Crystal record: SnGe4SiN8 (F-43m)

The starting structure is that of Ge3N4 (Fd-3m), with 1/6 of the Ge replaced by Si and 1/6 of the Ge replaced by Sn in one ordered arrangement.

r2SCAN: meta-GGA DFT (our DFT code), gave the structure
PBEsol: plane-wave DFT (our DFT code), relaxed for itself
SevenNet-l3i5: machine-learned potential, relaxed for itself
HSE06: hybrid DFT (our DFT code), relaxed for itself

Computing times, on virtual CPUs of a shared AMD EPYC server
Method | k-points | One run
r2SCAN (our DFT code) | 5×5×5 | 36 s on 1 CPU
r2SCAN (VASP) | 5×5×5 | not given
PBEsol (our DFT code) | 5×5×5 | 24 s on 1 CPU
mBJ (VASP) | 5×5×5 | not given
HLE17 (VASP) | 5×5×5 | not given
HSE06 (our DFT code) | 2×2×2 | 21 s on 1 CPU
HSE06 (VASP) | 2×2×2 | not given
SevenNet-l3i5 | n/a | under 1 s on 1 CPU
One run is the wall time to compute the 14-atom cell from scratch, at fixed geometry with those k-points, plus any analysis of its bands, orbitals and charges, which differs between methods. Semilocal runs correct the energies, forces and stresses of HSE06 (our DFT code) and HSE06 (VASP) for a coarse k-mesh, and a single run's time leaves them out.

The hardness isn't simulated, but is estimated as 0.151 times the shear modulus, by Teter's empirical rule. In tests on known covalent crystals, that was typically within 20% of the measured hardness, and at times 50% off. It leaves out the hardening of real samples by alloying, dopants and other defects.

{"space_group": "F-43m (No. 216)", "abc_angstrom": [8.296, 8.296, 8.296], "angles": [90, 90, 90], "sites": [["N", "16e", 0.1108, 0.1108, 0.1108], ["N", "16e", 0.1285, 0.1285, 0.6285], ["Si", "4b", 0, 0, 0.5], ["Ge", "16e", 0.124, 0.124, 0.876], ["Sn", "4c", 0.25, 0.25, 0.25]]}

Si has 4 N at 1.85 Å; Sn has 4 N at 2.00 Å; Ge has 6 N at 1.95 to 2.05 Å.

At 0 K, PBEsol finds no imaginary vibration at the zone centre.

Property | r2SCAN | PBEsol | SevenNet-l3i5 | HSE06
Formation energy (eV/atom) | −0.112 | −0.158 | −0.026 | −0.018
Bulk modulus (GPa) | n/a | 232 | 226 | n/a
Vickers hardness estimate (GPa) | n/a | 21.5 | 17.7 | n/a
Shear modulus (GPa) | n/a | 143 | 117 | n/a

In VASP, r2SCAN gives a formation energy of −0.159 eV/atom. PBEsol+D3(BJ) in the program GPAW disagrees on the formation energy, giving −0.296 eV/atom.